Relaxed structures: Sc4IrCu3

The Ir and Cu atoms of Sc4IrCu3 were arranged in different patterns on the sites that they share. All patterns used one cell of 16 atoms with 8 of these sites, and the atoms and the lattice relaxed.

Sc4IrCu3 (I4/mmm), I4/mmm order with 50% unlike pairs, relaxed in PBEsol:
{"group": "I4/mmm", "cell": {"a": 4.519, "c": 25.782}, "sites": [["Cu", "2a", 0, 0, 0], ["Cu", "2b", 0, 0, 0.5], ["Cu", "4e", 0, 0, 0.1248], ["Cu", "4e", 0, 0, 0.2493], ["Ir", "4e", 0, 0, 0.3748], ["Sc", "8g", 0, 0.5, 0.0631], ["Sc", "8g", 0, 0.5, 0.1869]]}

Sc4IrCu3 (I4/mmm), I4/mmm order with 50% unlike pairs, relaxed in r2SCAN+rVV10:
{"group": "I4/mmm", "cell": {"a": 4.538, "c": 25.904}, "sites": [["Cu", "2a", 0, 0, 0], ["Cu", "2b", 0, 0, 0.5], ["Cu", "4e", 0, 0, 0.1247], ["Cu", "4e", 0, 0, 0.2493], ["Ir", "4e", 0, 0, 0.3747], ["Sc", "8g", 0, 0.5, 0.063], ["Sc", "8g", 0, 0.5, 0.1869]]}

Sc4IrCu3 (I4/mmm), I4/mmm order with 42% unlike pairs, relaxed in r2SCAN:
{"group": "I4/mmm", "cell": {"a": 4.554, "c": 25.967}, "sites": [["Cu", "4e", 0, 0, 0.0616], ["Cu", "4e", 0, 0, 0.1862], ["Cu", "4e", 0, 0, 0.313], ["Ir", "4e", 0, 0, 0.4368], ["Sc", "4c", 0, 0.5, 0], ["Sc", "4d", 0, 0.5, 0.25], ["Sc", "8g", 0, 0.5, 0.124]]}

Sc4IrCu3 (I4/mmm), I4/mmm order with 42% unlike pairs, relaxed in PBEsol:
{"group": "I4/mmm", "cell": {"a": 4.522, "c": 25.726}, "sites": [["Cu", "4e", 0, 0, 0.0617], ["Cu", "4e", 0, 0, 0.1864], ["Cu", "4e", 0, 0, 0.3129], ["Ir", "4e", 0, 0, 0.4368], ["Sc", "4c", 0, 0.5, 0], ["Sc", "4d", 0, 0.5, 0.25], ["Sc", "8g", 0, 0.5, 0.1241]]}

Sc4IrCu3 (I4/mmm), I4/mmm order with 42% unlike pairs, relaxed in r2SCAN+rVV10:
{"group": "I4/mmm", "cell": {"a": 4.539, "c": 25.872}, "sites": [["Cu", "4e", 0, 0, 0.0617], ["Cu", "4e", 0, 0, 0.1862], ["Cu", "4e", 0, 0, 0.313], ["Ir", "4e", 0, 0, 0.4368], ["Sc", "4c", 0, 0.5, 0], ["Sc", "4d", 0, 0.5, 0.25], ["Sc", "8g", 0, 0.5, 0.1242]]}
